Relaxed structures: AlNbO4

Films of AlNbO4 with (100) faces were cut to different thicknesses. Each has the bulk's composition, and bare surfaces. Indices refer to the conventional cell of the ordered crystal (P21). The in-plane lattice was held at the bulk's, and all atoms relaxed.

The (100) surface of AlNbO4 (P21), 4.9 Å film, relaxed in PBEsol:
12
Lattice="4.7224 0 0 0 5.1194 0 0 0 17.3829" pbc="T T F"
O 1.178 0.963 6.482
O 1.227 3.434 6.916
Al 2.168 2.066 7.629
Nb 0.451 4.917 7.637
O 3.299 0.442 7.871
O 3.483 3.11 8.409
O 1.122 1.39 8.974
O 0.938 4.058 9.512
Nb 2.812 4.702 9.746
Al 4.529 2.434 9.754
O 3.589 1.066 10.466
O 3.539 3.537 10.901

The (100) surface of AlNbO4 (P21), 9.7 Å film, relaxed in PBEsol:
24
Lattice="4.7224 0 0 0 5.1194 0 0 0 22.2335" pbc="T T F"
O 1.17 0.944 6.495
O 1.208 3.407 6.774
Nb 0.403 4.853 7.562
Al 2.117 2.122 7.692
O 3.273 0.518 7.974
O 3.466 3.141 8.518
O 1.074 1.286 8.975
O 1.066 3.905 9.223
Nb 2.672 4.848 9.731
Al 4.671 2.457 9.943
O 3.391 1.315 10.643
O 3.823 3.857 10.869
O 1.462 0.023 11.364
O 1.029 2.565 11.591
Al 2.31 1.424 12.29
Nb 0.311 4.152 12.502
O 3.427 5.095 13.01
O 3.436 2.595 13.258
O 1.105 0.74 13.715
O 0.912 3.363 14.259
Al 4.478 1.759 14.542
Nb 2.765 4.147 14.672
O 3.569 0.474 15.46
O 3.531 2.936 15.739

The (100) surface of AlNbO4 (P21), 14.6 Å film, relaxed in PBEsol:
36
Lattice="4.7224 0 0 0 5.1194 0 0 0 27.0841" pbc="T T F"
O 1.165 0.95 6.486
O 1.193 3.411 6.779
Nb 0.391 4.865 7.556
Al 2.108 2.121 7.684
O 3.26 0.515 7.974
O 3.438 3.138 8.534
O 1.067 1.29 8.965
O 1.028 3.929 9.226
Nb 2.653 4.843 9.737
Al 4.665 2.446 9.942
O 3.4 1.292 10.652
O 3.779 3.823 10.895
O 1.474 0.012 11.376
O 1.031 2.544 11.536
Al 2.325 1.46 12.318
Nb 0.279 4.13 12.469
O 3.417 0.018 13.069
O 3.469 2.602 13.36
O 1.108 0.659 13.725
O 1.055 3.243 14.015
Nb 2.64 4.25 14.616
Al 4.686 1.801 14.766
O 3.392 0.717 15.548
O 3.836 3.249 15.708
O 1.417 4.557 16.189
O 1.039 1.969 16.432
Al 2.304 0.815 17.143
Nb 0.292 3.537 17.347
O 3.389 4.452 17.858
O 3.428 1.971 18.119
O 1.077 0.123 18.55
O 0.899 2.746 19.11
Al 4.469 1.14 19.4
Nb 2.752 3.516 19.528
O 3.554 4.97 20.305
O 3.526 2.311 20.598
